Ba2SrNb2O8 (R-3m)

This crystal was derived from Ba3Nb2O8 (R-3m) by replacing 33.3% of the Ba by Sr in an ordered pattern.

VASP relaxed the cell in r2SCAN, with PBE PAW potentials (O, Sr_sv, Nb_sv, Ba_sv_GW), a 520 eV cutoff, Gaussian smearing of 0.02 eV. That geometry also served for the hybrid HSEsol (VASP). A copy was also relaxed with PBEsol (VASP).

Computing times, on virtual CPUs of a shared Intel Xeon server
Method | k-points | One run
r2SCAN (VASP) | 5×5×5 | 5 min on 2 CPUs
PBEsol (VASP) | 5×5×5 | 5.1 min on 1 CPU
MS2 (VASP) | 5×5×5 | 12 min on 1 CPU
HSEsol (VASP) | 3×3×3 | 5 min on 12 CPUs
One run is the wall time to compute the 13-atom cell from scratch, at fixed geometry with those k-points, plus any analysis of its bands, orbitals and charges, which differs between methods.

A machine-learned potential finds that this structure, once disturbed, distorts and gains at least 5 meV per atom.

The crystal is trigonal (R-3m). Its primitive cell in fractional coordinates:
a, b, c = 6.03, 6.03, 7.831 Å; α, β, γ = 90°, 112.64°, 120°
O 0.0298 0.7672 0.2924
O 0.5251 0.2626 0.2924
O 0.0298 0.2626 0.2924
O 0.9702 0.2328 0.7076
O 0.4749 0.7374 0.7076
O 0.9702 0.7374 0.7076
O 0.6315 0.3157 0.9472
O 0.3685 0.6843 0.0528
Nb 0.8047 0.4023 0.207
Nb 0.1953 0.5977 0.793
Sr 0 0 0
Ba 0.6063 0.8031 0.4094
Ba 0.3937 0.1969 0.5906

Sr has 6 O at 2.68 Å; Nb has 4 O at 1.82 to 1.86 Å.

Band gap (eV): r2SCAN gives 5.08, HSEsol gives 5.88, PBEsol gives 4.38
Formation energy (eV/atom): r2SCAN gives −3.190, PBEsol gives −2.981
Volume per atom (Å³): r2SCAN gives 16.99, PBEsol gives 16.59
Harmonic-mean electron mass (m_e): r2SCAN gives 0.446, PBEsol gives 0.431

In r2SCAN the gap is indirect; the valence edge is mainly O p.

At 0 K, the machine-learned potential SevenNet-l3i5+D3(BJ) finds it unstable, with imaginary vibration at the zone centre (down to 66i cm⁻¹).